Orthorhombic TiNb4In from first principles

This crystal was modelled from Ti5In (Amm2) by replacing 80% of the Ti by Mg in an ordered pattern, then replacing Mg by Nb.

How was it computed?
The geometry is from PBEsol (VASP, 450 eV cutoff) under symmetry constraints. Values from the machine-learned potential PET-OMat-S follow a separate relaxation.

Computing times, on virtual CPUs of a shared AMD EPYC server
Method | k-points | One run
PBEsol (VASP) | 11×7×11 | not given
v2-sregTM (VASP) | 11×7×11 | not given
r2SCAN (GPAW) | 11×7×11 | 7.3 min on 8 CPUs
PET-OMat-S | n/a | under 1 s on 1 CPU
One run is the wall time to compute the 6-atom cell from scratch, at fixed geometry with those k-points, plus any analysis of its bands, orbitals and charges, which differs between methods.

The cell's proportions changed by 35% as it relaxed. The density of states is a broadened average over interpolated bands, and can be 20% or more from the value at the Fermi level itself.

What does the calculation predict?
Formation energy (eV/atom): PBEsol gives 0.032, PET-OMat-S gives 0.038
Volume per atom (Å³): PBEsol gives 17.84, PET-OMat-S gives 18.69
Bulk modulus (GPa): PET-OMat-S gives 141
Density of states within 0.4 eV of E_F (states/eV per atom): PBEsol gives 1.13

It has no band gap in PBEsol, and the states at the Fermi level are mainly Nb d and Ti d.

What is known of its stability?
At 0 K, PET-OMat-S finds no imaginary vibration in a supercell of 48 atoms. In PBEsol it is unstable against its elements.

Where are the atoms?
The crystal is orthorhombic (Amm2). Its primitive cell in JSON:
{"lattice_angstrom": [[0.0, -3.4865, 0.0], [4.5724, 0.0, 0.0], [0.0, 1.7433, 6.7156]], "species": ["Nb", "Nb", "Nb", "Nb", "Ti", "In"], "fractional": [[0.9842, 0.0, 0.9683], [0.6471, 0.0, 0.2943], [0.8144, 0.5, 0.6288], [0.4727, 0.5, 0.9453], [0.314, 0.0, 0.6279], [0.1445, 0.5, 0.289]]}